Relaxed structures: In5PAs4

In In5PAs4, every In atom was replaced by Al or Ga. Each began in the structure of In5PAs4, and the atoms and the lattice relaxed within its symmetry.

In5PAs4 (Imm2), relaxed in PBEsol (VASP):
{"group": "Imm2", "cell": {"a": 4.28, "b": 21.388, "c": 6.042}, "sites": [["As", "4d", 0, 0.0986, 0.9994], ["As", "4d", 0, 0.3016, 0.0002], ["In", "2a", 0, 0, 0.7377], ["In", "4d", 0, 0.2002, 0.7532], ["In", "4d", 0, 0.4033, 0.7529], ["P", "2b", 0, 0.5, 0.001]]}

In5PAs4 (Imm2), relaxed in HISS+SOC (our DFT code):
{"group": "Imm2", "cell": {"a": 4.256, "b": 21.294, "c": 6.022}, "sites": [["As", "4d", 0, 0.0986, 0.9994], ["As", "4d", 0, 0.3013, 0.0002], ["In", "2a", 0, 0, 0.7381], ["In", "4d", 0, 0.2001, 0.7531], ["In", "4d", 0, 0.403, 0.753], ["P", "2b", 0, 0.5, 0.0003]]}

Al5PAs4 (Imm2), relaxed in r2SCAN (our DFT code):
{"group": "Imm2", "cell": {"a": 3.987, "b": 19.933, "c": 5.635}, "sites": [["Al", "2a", 0, 0, 0.2621], ["Al", "4d", 0, 0.2, 0.2471], ["Al", "4d", 0, 0.4031, 0.2468], ["As", "4d", 0, 0.0985, 0.0004], ["As", "4d", 0, 0.3013, 0.9998], ["P", "2b", 0, 0.5, 0.9998]]}

Al5PAs4 (Imm2), relaxed in HISS+SOC (our DFT code):
{"group": "Imm2", "cell": {"a": 3.971, "b": 19.864, "c": 5.618}, "sites": [["Al", "2a", 0, 0, 0.7377], ["Al", "4d", 0, 0.2001, 0.753], ["Al", "4d", 0, 0.4031, 0.7533], ["As", "4d", 0, 0.0985, 0.9995], ["As", "4d", 0, 0.3014, 0.0003], ["P", "2b", 0, 0.5, 0.0001]]}

Ga5PAs4 (Imm2), relaxed in PBEsol (VASP):
{"group": "Imm2", "cell": {"a": 3.975, "b": 19.855, "c": 5.609}, "sites": [["As", "4d", 0, 0.0985, 0.9996], ["As", "4d", 0, 0.3016, 0.0003], ["Ga", "2a", 0, 0, 0.7364], ["Ga", "4d", 0, 0.2002, 0.7532], ["Ga", "4d", 0, 0.4036, 0.7535], ["P", "2b", 0, 0.5, 0.0003]]}

Ga5PAs4 (Imm2), relaxed in HISS+SOC (our DFT code):
{"group": "Imm2", "cell": {"a": 3.956, "b": 19.791, "c": 5.597}, "sites": [["As", "4d", 0, 0.0986, 0.9996], ["As", "4d", 0, 0.3014, 0.0004], ["Ga", "2a", 0, 0, 0.7373], ["Ga", "4d", 0, 0.2001, 0.7531], ["Ga", "4d", 0, 0.4033, 0.7534], ["P", "2b", 0, 0.5, 0.9999]]}

Ga5PAs4 (Imm2), held on the lattice of In5PAs4, relaxed in r2SCAN (our DFT code):
{"group": "Imm2", "cell": {"a": 4.293, "b": 21.456, "c": 6.062}, "sites": [["As", "4d", 0, 0.0985, 0.0001], ["As", "4d", 0, 0.3012, 0.999], ["Ga", "2a", 0, 0, 0.2609], ["Ga", "4d", 0, 0.1999, 0.248], ["Ga", "4d", 0, 0.4036, 0.2465], ["P", "2b", 0, 0.5, 0.0019]]}

Ga5PAs4 (Imm2), held on the lattice of In5PAs4, relaxed in PBEsol (VASP):
{"group": "Imm2", "cell": {"a": 4.28, "b": 21.389, "c": 6.043}, "sites": [["As", "4d", 0, 0.0985, 0], ["As", "4d", 0, 0.3013, 0.999], ["Ga", "2a", 0, 0, 0.2618], ["Ga", "4d", 0, 0.1999, 0.2478], ["Ga", "4d", 0, 0.4038, 0.2464], ["P", "2b", 0, 0.5, 0.0017]]}

Ga5PAs4 (Imm2), held on the lattice of In5PAs4, relaxed in HISS+SOC (our DFT code):
{"group": "Imm2", "cell": {"a": 4.256, "b": 21.294, "c": 6.022}, "sites": [["As", "4d", 0, 0.0985, 0], ["As", "4d", 0, 0.3012, 0.0011], ["Ga", "2a", 0, 0, 0.7392], ["Ga", "4d", 0, 0.1999, 0.7518], ["Ga", "4d", 0, 0.4035, 0.7535], ["P", "2b", 0, 0.5, 0.9983]]}
